Relaxed structures: W2TiMoSi4

In W2TiMoSi4, one Si atom in 16 (next to 4 Mo, 6 Si and 2 W) was replaced by As or In. All runs used one cell of 32 atoms, in which the atoms and the lattice relaxed.

As substituting for Si (next to 4 Mo, 6 Si and 2 W) in W2TiMoSi4 (Pmm2), 1 in 16, relaxed in r2SCAN:
32
Lattice="6.3423 0 0 0 -7.2664 0.0021 -3.1712 0.0027 -10.3533" pbc="T T T"
Si -1.586 -5.487 -9.746
Si 1.586 -1.773 -9.728
Si 1.586 -5.512 -9.615
Si -1.586 -1.75 -9.591
W -1.586 -3.723 -7.963
W 1.586 -3.546 -7.962
Ti -1.586 -7.147 -7.84
Ti 1.586 -0.109 -7.839
Si 0.1 -5.38 -7.14
Si 3.072 -5.38 -7.14
Si -0.089 -1.884 -7.126
Si 3.261 -1.884 -7.126
Mo 0.001 -0.01 -5.371
Mo 3.17 -0.01 -5.371
Mo 0.001 -3.625 -5.325
Mo 3.17 -3.625 -5.325
Si 1.586 -5.453 -4.543
As 4.757 -5.456 -4.526
Si 1.586 -1.809 -4.522
Si 4.757 -1.813 -4.505
W 1.586 -7.25 -2.762
W 4.757 -7.251 -2.732
W 1.586 -3.646 -2.709
W 4.757 -3.646 -2.685
Si 0.018 -5.464 -1.859
Si 3.153 -5.464 -1.859
Si 0.009 -1.799 -1.916
Si 3.162 -1.799 -1.916
Ti 0 -3.615 -0.12
Ti 3.171 -3.615 -0.12
W 0.001 -0.014 -0.116
W 3.17 -0.014 -0.116

As substituting for Si (next to 4 Mo, 6 Si and 2 W) in W2TiMoSi4 (Pmm2), 1 in 16, relaxed in PBEsol:
32
Lattice="6.1935 0 0 0 -7.4291 0.0021 -3.0968 0.0028 -10.1546" pbc="T T T"
Si -1.548 -5.602 -9.543
Si 1.548 -1.822 -9.531
Si 1.548 -5.617 -9.44
Si -1.548 -1.807 -9.407
W -1.548 -3.802 -7.787
W 1.548 -3.631 -7.791
Ti -1.548 -7.327 -7.698
Ti 1.548 -0.095 -7.703
Si 0.096 -5.518 -6.993
Si 3.001 -5.518 -6.993
Si -0.083 -1.91 -6.972
Si 3.18 -1.91 -6.972
Mo 0 -0.006 -5.253
Mo 3.097 -0.006 -5.253
Mo 0 -3.71 -5.214
Mo 3.097 -3.71 -5.214
Si 1.548 -5.576 -4.474
As 4.645 -5.577 -4.453
Si 4.645 -1.853 -4.422
Si 1.548 -1.85 -4.44
W 1.548 -7.398 -2.716
W 4.645 -7.411 -2.691
W 1.548 -3.744 -2.676
W 4.645 -3.726 -2.652
Si 0.018 -1.845 -1.89
Si 3.078 -1.845 -1.89
Si 0.008 -5.58 -1.816
Si 3.089 -5.58 -1.816
Ti 0.002 -3.692 -0.13
Ti 3.094 -3.692 -0.13
W 0.002 -0.018 -0.119
W 3.095 -0.018 -0.119

As substituting for Si (next to 4 Mo, 6 Si and 2 W) in W2TiMoSi4 (Pmm2), 1 in 16, relaxed in HSEsol:
32
Lattice="6.2927 0 0 0 -7.2279 0.0021 -3.1464 0.0027 -10.197" pbc="T T T"
Si -1.573 -5.458 -9.56
Si 1.573 -1.764 -9.559
Si 1.573 -5.471 -9.499
Si -1.573 -1.753 -9.496
W -1.573 -3.652 -7.841
W 1.573 -3.566 -7.839
Ti -1.573 -7.174 -7.721
Ti 1.573 -0.058 -7.717
Si 0.051 -5.356 -7.041
Si 3.095 -5.356 -7.041
Si -0.043 -1.871 -7.01
Si 3.189 -1.871 -7.01
Mo 0 0.001 -5.294
Mo 3.146 0.001 -5.294
Mo -0.001 -3.616 -5.242
Mo 3.147 -3.616 -5.242
Si 1.573 -5.424 -4.473
As 4.72 -5.426 -4.457
Si 1.573 -1.8 -4.469
Si 4.72 -1.802 -4.454
W 1.573 -7.218 -2.717
W 4.72 -7.215 -2.691
W 1.573 -3.62 -2.658
W 4.72 -3.624 -2.64
Si 0.007 -1.788 -1.881
Si 3.14 -1.788 -1.881
Si 0.019 -5.437 -1.838
Si 3.127 -5.437 -1.838
Ti -0.001 -3.604 -0.117
Ti 3.147 -3.604 -0.117
W 0 -0.006 -0.103
W 3.146 -0.006 -0.103

As substituting for Si (next to 4 Mo, 6 Si and 2 W) in W2TiMoSi4 (Pmm2), 1 in 16, relaxed in HSE06:
32
Lattice="6.3442 0 0 0 -7.2383 0.0023 -3.1721 0.003 -10.2745" pbc="T T T"
Si -1.586 -5.467 -9.631
Si 1.586 -5.48 -9.58
Si -1.586 -1.754 -9.573
Si 1.586 -1.763 -9.627
W -1.586 -3.653 -7.901
W 1.586 -3.578 -7.9
Ti -1.586 -7.19 -7.777
Ti 1.586 -0.049 -7.774
Si 0.046 -5.359 -7.09
Si 3.126 -5.359 -7.09
Si -0.038 -1.877 -7.064
Si 3.21 -1.877 -7.064
Mo 0 -3.618 -5.281
Mo 3.172 -3.618 -5.281
Mo 0 -0.002 -5.334
Mo 3.172 -0.002 -5.334
Si 1.586 -5.432 -4.511
As 4.758 -5.433 -4.492
Si 1.586 -1.803 -4.497
Si 4.758 -1.805 -4.487
W 1.586 -7.226 -2.736
W 4.758 -7.228 -2.71
W 1.586 -3.629 -2.676
W 4.758 -3.626 -2.657
Si 0.017 -5.446 -1.854
Si 3.155 -5.446 -1.854
Si 0.01 -1.789 -1.899
Si 3.163 -1.789 -1.899
Ti -0.001 -3.608 -0.115
Ti 3.173 -3.608 -0.115
W 0 -0.007 -0.105
W 3.172 -0.007 -0.105

In substituting for Si (next to 4 Mo, 6 Si and 2 W) in W2TiMoSi4 (Pmm2), 1 in 16, relaxed in r2SCAN (doubtful):
32
Lattice="6.2848 0 0 0 -7.54 0.0062 -3.1424 0.0081 -10.0656" pbc="T T T"
Si -1.571 -5.687 -9.555
Si 1.571 -5.701 -9.476
Si -1.571 -1.821 -9.262
Si 1.571 -1.828 -9.321
W 1.571 -3.843 -7.762
W -1.571 -3.899 -7.736
Ti -1.571 -7.379 -7.603
Ti 1.571 -7.443 -7.602
Si -0.017 -1.957 -7.073
Si 3.159 -1.957 -7.073
Si 0.046 -5.563 -6.759
Si 3.096 -5.563 -6.759
Mo 0.039 -0.209 -5.259
Mo 3.104 -0.209 -5.259
Mo 0.052 -3.573 -5.172
Mo 3.091 -3.573 -5.172
Si 1.571 -5.664 -4.601
In 4.714 -5.659 -4.419
Si 4.714 -1.889 -4.413
Si 1.571 -1.876 -4.208
W 1.571 -7.334 -2.688
W 1.571 -3.985 -2.621
W 4.714 -0.164 -2.601
W 4.714 -3.603 -2.536
Si 0.179 -1.858 -1.91
Si 2.964 -1.858 -1.91
Si -0.147 -5.684 -1.792
Si 3.289 -5.684 -1.792
Ti 0.003 -3.692 -0.124
Ti 3.139 -3.692 -0.124
W 0.004 -0.067 -0.101
W 3.138 -0.067 -0.101

In substituting for Si (next to 4 Mo, 6 Si and 2 W) in W2TiMoSi4 (Pmm2), 1 in 16, relaxed in PBEsol:
32
Lattice="6.1973 0 0 0 -7.5923 0.0043 -3.0986 0.0057 -9.9905" pbc="T T T"
Si -1.549 -5.723 -9.45
Si 1.549 -5.734 -9.367
Si 1.549 -1.856 -9.305
Si -1.549 -1.844 -9.214
W -1.549 -3.907 -7.669
W 1.549 -3.832 -7.694
Ti -1.549 -7.46 -7.56
Ti 1.549 -7.541 -7.569
Si -0.023 -1.957 -6.987
Si 3.121 -1.957 -6.987
Si 0.05 -5.621 -6.743
Si 3.048 -5.621 -6.743
Mo 0.036 -0.175 -5.205
Mo 3.063 -0.175 -5.205
Mo 0.048 -3.627 -5.141
Mo 3.051 -3.627 -5.141
Si 1.549 -5.702 -4.546
In 4.648 -5.695 -4.375
Si 4.648 -1.9 -4.4
Si 1.549 -1.89 -4.198
W 1.549 -7.41 -2.665
W 1.549 -3.987 -2.609
W 4.648 -0.164 -2.59
W 4.648 -3.625 -2.533
Si 0.17 -1.878 -1.873
Si 2.929 -1.878 -1.873
Si -0.138 -5.718 -1.79
Si 3.236 -5.718 -1.79
Ti 0.006 -3.742 -0.123
Ti 3.093 -3.742 -0.123
W 0.004 -0.047 -0.102
W 3.094 -0.047 -0.102

In substituting for Si (next to 4 Mo, 6 Si and 2 W) in W2TiMoSi4 (Pmm2), 1 in 16, relaxed in HSEsol:
32
Lattice="6.2292 0 0 0 -7.4977 0.0096 -3.1146 0.0126 -9.9451" pbc="T T T"
Si -1.557 -5.645 -9.409
Si 1.557 -5.659 -9.33
Si 1.557 -1.823 -9.271
Si -1.557 -1.808 -9.18
W 1.557 -3.78 -7.667
W -1.557 -3.851 -7.64
Ti -1.557 -7.356 -7.5
Ti 1.557 -7.436 -7.508
Si -0.02 -1.938 -6.947
Si 3.135 -1.938 -6.947
Si 0.051 -5.529 -6.712
Si 3.064 -5.529 -6.712
Mo 0.035 -0.179 -5.191
Mo 3.079 -0.179 -5.191
Mo 0.045 -3.574 -5.101
Mo 3.069 -3.574 -5.101
Si 1.557 -5.629 -4.515
In 4.672 -5.624 -4.363
Si 4.672 -1.88 -4.379
Si 1.557 -1.866 -4.2
W 1.557 -7.315 -2.647
W 1.557 -3.937 -2.574
W 4.672 -0.165 -2.579
W 4.672 -3.582 -2.497
Si 0.163 -1.841 -1.872
Si 2.952 -1.841 -1.872
Si -0.135 -5.658 -1.788
Si 3.25 -5.658 -1.788
Ti 0.006 -3.695 -0.124
Ti 3.109 -3.695 -0.124
W 0.005 -0.045 -0.087
W 3.11 -0.045 -0.087

In substituting for Si (next to 4 Mo, 6 Si and 2 W) in W2TiMoSi4 (Pmm2), 1 in 16, relaxed in HSE06:
32
Lattice="6.2755 0 0 0 -7.5088 0.0101 -3.1377 0.0133 -10.0312" pbc="T T T"
Si -1.569 -5.656 -9.481
Si 1.569 -5.669 -9.423
Si -1.569 -1.807 -9.256
Si 1.569 -1.821 -9.343
W -1.569 -3.855 -7.707
W 1.569 -3.797 -7.739
Ti -1.569 -7.366 -7.559
Ti 1.569 -7.433 -7.57
Si -0.012 -1.945 -7.01
Si 3.15 -1.945 -7.01
Si 0.048 -5.53 -6.762
Si 3.09 -5.53 -6.762
Mo 0.036 -0.188 -5.242
Mo 3.101 -0.188 -5.242
Mo 0.05 -3.571 -5.146
Mo 3.088 -3.571 -5.146
Si 1.569 -5.64 -4.555
In 4.707 -5.632 -4.4
Si 4.707 -1.884 -4.411
Si 1.569 -1.867 -4.236
W 1.569 -7.325 -2.673
W 1.569 -3.944 -2.601
W 4.707 -0.167 -2.6
W 4.707 -3.584 -2.514
Si 0.162 -1.842 -1.887
Si 2.976 -1.842 -1.887
Si -0.134 -5.668 -1.804
Si 3.272 -5.668 -1.804
Ti 0.007 -3.699 -0.126
Ti 3.131 -3.699 -0.126
W 0.006 -0.047 -0.089
W 3.132 -0.047 -0.089
